Relaxed structures: NbRu2Al

In NbRu2Al, one Ru atom in 16 was replaced by V, Zn or Ga. All runs used one cell of 32 atoms, in which the atoms and the lattice relaxed.

NbRu2Al (Fm-3m), relaxed in OFR2 (VASP):
{"group": "Fm-3m", "cell": {"a": 6.132}, "sites": [["Al", "4b", 0, 0, 0.5], ["Nb", "4a", 0, 0, 0], ["Ru", "8c", 0.25, 0.25, 0.25]]}

V substituting for Ru in NbRu2Al (Fm-3m), 1 in 16, spin-polarized, relaxed in r2SCAN (our DFT code):
{"group": "F-43m", "cell": {"a": 12.325}, "sites": [["Al", "16e", 0.1245, 0.1245, 0.3755], ["Al", "16e", 0.1263, 0.1263, 0.8737], ["Nb", "16e", 0.1247, 0.1247, 0.6247], ["Nb", "16e", 0.1256, 0.1256, 0.1256], ["Ru", "4b", 0, 0, 0.5], ["Ru", "4c", 0.25, 0.25, 0.25], ["Ru", "4d", 0.25, 0.25, 0.75], ["Ru", "24f", 0, 0, 0.2486], ["Ru", "24g", 0.0002, 0.25, 0.75], ["V", "4a", 0, 0, 0]]}

V substituting for Ru in NbRu2Al (Fm-3m), 1 in 16, spin-polarized, relaxed in PBEsol (our DFT code):
{"group": "F-43m", "cell": {"a": 12.262}, "sites": [["Al", "16e", 0.1246, 0.1246, 0.3754], ["Al", "16e", 0.1261, 0.1261, 0.8739], ["Nb", "16e", 0.1247, 0.1247, 0.6247], ["Nb", "16e", 0.1254, 0.1254, 0.1254], ["Ru", "4b", 0, 0, 0.5], ["Ru", "4c", 0.25, 0.25, 0.25], ["Ru", "4d", 0.25, 0.25, 0.75], ["Ru", "24f", 0, 0, 0.2486], ["Ru", "24g", 0.0003, 0.25, 0.75], ["V", "4a", 0, 0, 0]]}

V substituting for Ru in NbRu2Al (Fm-3m), 1 in 16, spin-polarized, relaxed in r2SCAN+rVV10 (our DFT code):
{"group": "F-43m", "cell": {"a": 12.297}, "sites": [["Al", "16e", 0.1245, 0.1245, 0.3755], ["Al", "16e", 0.1263, 0.1263, 0.8737], ["Nb", "16e", 0.1247, 0.1247, 0.6247], ["Nb", "16e", 0.1256, 0.1256, 0.1256], ["Ru", "4b", 0, 0, 0.5], ["Ru", "4c", 0.25, 0.25, 0.25], ["Ru", "4d", 0.25, 0.25, 0.75], ["Ru", "24f", 0, 0, 0.2486], ["Ru", "24g", 0.0002, 0.25, 0.75], ["V", "4a", 0, 0, 0]]}

V substituting for Ru in NbRu2Al (Fm-3m), 1 in 16, spin-polarized, relaxed in HSE12s (our DFT code):
{"group": "F-43m", "cell": {"a": 12.24}, "sites": [["Al", "16e", 0.1244, 0.1244, 0.3756], ["Al", "16e", 0.1264, 0.1264, 0.8736], ["Nb", "16e", 0.1247, 0.1247, 0.6247], ["Nb", "16e", 0.1258, 0.1258, 0.1258], ["Ru", "4b", 0, 0, 0.5], ["Ru", "4c", 0.25, 0.25, 0.25], ["Ru", "4d", 0.25, 0.25, 0.75], ["Ru", "24f", 0, 0, 0.249], ["Ru", "24g", 0.0002, 0.25, 0.75], ["V", "4a", 0, 0, 0]]}

V substituting for Ru in NbRu2Al (Fm-3m), 1 in 16, spin-polarized, relaxed in HSE06 (our DFT code):
{"group": "F-43m", "cell": {"a": 12.269}, "sites": [["Al", "16e", 0.1245, 0.1245, 0.3755], ["Al", "16e", 0.1264, 0.1264, 0.8736], ["Nb", "16e", 0.1247, 0.1247, 0.6247], ["Nb", "16e", 0.1258, 0.1258, 0.1258], ["Ru", "4b", 0, 0, 0.5], ["Ru", "4c", 0.25, 0.25, 0.25], ["Ru", "4d", 0.25, 0.25, 0.75], ["Ru", "24f", 0, 0, 0.2488], ["Ru", "24g", 0.0002, 0.25, 0.75], ["V", "4a", 0, 0, 0]]}

Zn substituting for Ru in NbRu2Al (Fm-3m), 1 in 16, relaxed in r2SCAN (our DFT code):
{"group": "F-43m", "cell": {"a": 12.32}, "sites": [["Al", "16e", 0.1245, 0.1245, 0.3755], ["Al", "16e", 0.1252, 0.1252, 0.8748], ["Nb", "16e", 0.1247, 0.1247, 0.6247], ["Nb", "16e", 0.1258, 0.1258, 0.1258], ["Ru", "4b", 0, 0, 0.5], ["Ru", "4c", 0.25, 0.25, 0.25], ["Ru", "4d", 0.25, 0.25, 0.75], ["Ru", "24f", 0, 0, 0.2486], ["Ru", "24g", 0.0004, 0.25, 0.75], ["Zn", "4a", 0, 0, 0]]}

Zn substituting for Ru in NbRu2Al (Fm-3m), 1 in 16, relaxed in PBEsol (our DFT code):
{"group": "F-43m", "cell": {"a": 12.263}, "sites": [["Al", "16e", 0.1245, 0.1245, 0.3755], ["Al", "16e", 0.1252, 0.1252, 0.8748], ["Nb", "16e", 0.1247, 0.1247, 0.6247], ["Nb", "16e", 0.126, 0.126, 0.126], ["Ru", "4b", 0, 0, 0.5], ["Ru", "4c", 0.25, 0.25, 0.25], ["Ru", "4d", 0.25, 0.25, 0.75], ["Ru", "24f", 0, 0, 0.2486], ["Ru", "24g", 0.0004, 0.25, 0.75], ["Zn", "4a", 0, 0, 0]]}

Zn substituting for Ru in NbRu2Al (Fm-3m), 1 in 16, relaxed in r2SCAN+rVV10 (our DFT code):
{"group": "F-43m", "cell": {"a": 12.292}, "sites": [["Al", "16e", 0.1246, 0.1246, 0.3754], ["Al", "16e", 0.1252, 0.1252, 0.8748], ["Nb", "16e", 0.1247, 0.1247, 0.6247], ["Nb", "16e", 0.1257, 0.1257, 0.1257], ["Ru", "4b", 0, 0, 0.5], ["Ru", "4c", 0.25, 0.25, 0.25], ["Ru", "4d", 0.25, 0.25, 0.75], ["Ru", "24f", 0, 0, 0.2486], ["Ru", "24g", 0.0004, 0.25, 0.75], ["Zn", "4a", 0, 0, 0]]}

Zn substituting for Ru in NbRu2Al (Fm-3m), 1 in 16, relaxed in HSE12s (our DFT code):
{"group": "F-43m", "cell": {"a": 12.236}, "sites": [["Al", "16e", 0.1247, 0.1247, 0.3753], ["Al", "16e", 0.1256, 0.1256, 0.8744], ["Nb", "16e", 0.1247, 0.1247, 0.6247], ["Nb", "16e", 0.1258, 0.1258, 0.1258], ["Ru", "4b", 0, 0, 0.5], ["Ru", "4c", 0.25, 0.25, 0.25], ["Ru", "4d", 0.25, 0.25, 0.75], ["Ru", "24f", 0, 0, 0.249], ["Ru", "24g", 0.0004, 0.25, 0.75], ["Zn", "4a", 0, 0, 0]]}

Zn substituting for Ru in NbRu2Al (Fm-3m), 1 in 16, relaxed in HSE06 (our DFT code):
{"group": "F-43m", "cell": {"a": 12.265}, "sites": [["Al", "16e", 0.1246, 0.1246, 0.3754], ["Al", "16e", 0.1255, 0.1255, 0.8745], ["Nb", "16e", 0.1247, 0.1247, 0.6247], ["Nb", "16e", 0.1258, 0.1258, 0.1258], ["Ru", "4b", 0, 0, 0.5], ["Ru", "4c", 0.25, 0.25, 0.25], ["Ru", "4d", 0.25, 0.25, 0.75], ["Ru", "24f", 0, 0, 0.2489], ["Ru", "24g", 0.0004, 0.25, 0.75], ["Zn", "4a", 0, 0, 0]]}

Ga substituting for Ru in NbRu2Al (Fm-3m), 1 in 16, relaxed in r2SCAN (our DFT code):
{"group": "F-43m", "cell": {"a": 12.323}, "sites": [["Al", "16e", 0.1246, 0.1246, 0.3754], ["Al", "16e", 0.1269, 0.1269, 0.8731], ["Ga", "4a", 0, 0, 0], ["Nb", "16e", 0.1245, 0.1245, 0.6245], ["Nb", "16e", 0.1263, 0.1263, 0.1263], ["Ru", "4b", 0, 0, 0.5], ["Ru", "4c", 0.25, 0.25, 0.25], ["Ru", "4d", 0.25, 0.25, 0.75], ["Ru", "24f", 0, 0, 0.2477], ["Ru", "24g", 0.0003, 0.25, 0.75]]}

Ga substituting for Ru in NbRu2Al (Fm-3m), 1 in 16, relaxed in PBEsol (our DFT code):
{"group": "F-43m", "cell": {"a": 12.267}, "sites": [["Al", "16e", 0.1246, 0.1246, 0.3754], ["Al", "16e", 0.1269, 0.1269, 0.8731], ["Ga", "4a", 0, 0, 0], ["Nb", "16e", 0.1245, 0.1245, 0.6245], ["Nb", "16e", 0.1264, 0.1264, 0.1264], ["Ru", "4b", 0, 0, 0.5], ["Ru", "4c", 0.25, 0.25, 0.25], ["Ru", "4d", 0.25, 0.25, 0.75], ["Ru", "24f", 0, 0, 0.2477], ["Ru", "24g", 0.0002, 0.25, 0.75]]}

Ga substituting for Ru in NbRu2Al (Fm-3m), 1 in 16, relaxed in OFR2 (VASP):
{"group": "F-43m", "cell": {"a": 12.278}, "sites": [["Al", "16e", 0.1246, 0.1246, 0.3754], ["Al", "16e", 0.1268, 0.1268, 0.8732], ["Ga", "4a", 0, 0, 0], ["Nb", "16e", 0.1245, 0.1245, 0.6245], ["Nb", "16e", 0.1263, 0.1263, 0.1263], ["Ru", "4b", 0, 0, 0.5], ["Ru", "4c", 0.25, 0.25, 0.25], ["Ru", "4d", 0.25, 0.25, 0.75], ["Ru", "24f", 0, 0, 0.2477], ["Ru", "24g", 0.0003, 0.25, 0.75]]}

Ga substituting for Ru in NbRu2Al (Fm-3m), 1 in 16, relaxed in r2SCAN+rVV10 (our DFT code):
{"group": "F-43m", "cell": {"a": 12.295}, "sites": [["Al", "16e", 0.1247, 0.1247, 0.3753], ["Al", "16e", 0.1268, 0.1268, 0.8732], ["Ga", "4a", 0, 0, 0], ["Nb", "16e", 0.1245, 0.1245, 0.6245], ["Nb", "16e", 0.1262, 0.1262, 0.1262], ["Ru", "4b", 0, 0, 0.5], ["Ru", "4c", 0.25, 0.25, 0.25], ["Ru", "4d", 0.25, 0.25, 0.75], ["Ru", "24f", 0, 0, 0.2478], ["Ru", "24g", 0.0003, 0.25, 0.75]]}

Ga substituting for Ru in NbRu2Al (Fm-3m), 1 in 16, relaxed in HSE12s (our DFT code):
{"group": "F-43m", "cell": {"a": 12.234}, "sites": [["Al", "16e", 0.1248, 0.1248, 0.3752], ["Al", "16e", 0.1273, 0.1273, 0.8727], ["Ga", "4a", 0, 0, 0], ["Nb", "16e", 0.1244, 0.1244, 0.6244], ["Nb", "16e", 0.1263, 0.1263, 0.1263], ["Ru", "4b", 0, 0, 0.5], ["Ru", "4c", 0.25, 0.25, 0.25], ["Ru", "4d", 0.25, 0.25, 0.75], ["Ru", "24f", 0, 0, 0.2479], ["Ru", "24g", 0.0004, 0.25, 0.75]]}

Ga substituting for Ru in NbRu2Al (Fm-3m), 1 in 16, relaxed in HSE06 (our DFT code):
{"group": "F-43m", "cell": {"a": 12.264}, "sites": [["Al", "16e", 0.1247, 0.1247, 0.3753], ["Al", "16e", 0.1272, 0.1272, 0.8728], ["Ga", "4a", 0, 0, 0], ["Nb", "16e", 0.1245, 0.1245, 0.6245], ["Nb", "16e", 0.1263, 0.1263, 0.1263], ["Ru", "4b", 0, 0, 0.5], ["Ru", "4c", 0.25, 0.25, 0.25], ["Ru", "4d", 0.25, 0.25, 0.75], ["Ru", "24f", 0, 0, 0.2478], ["Ru", "24g", 0.0003, 0.25, 0.75]]}
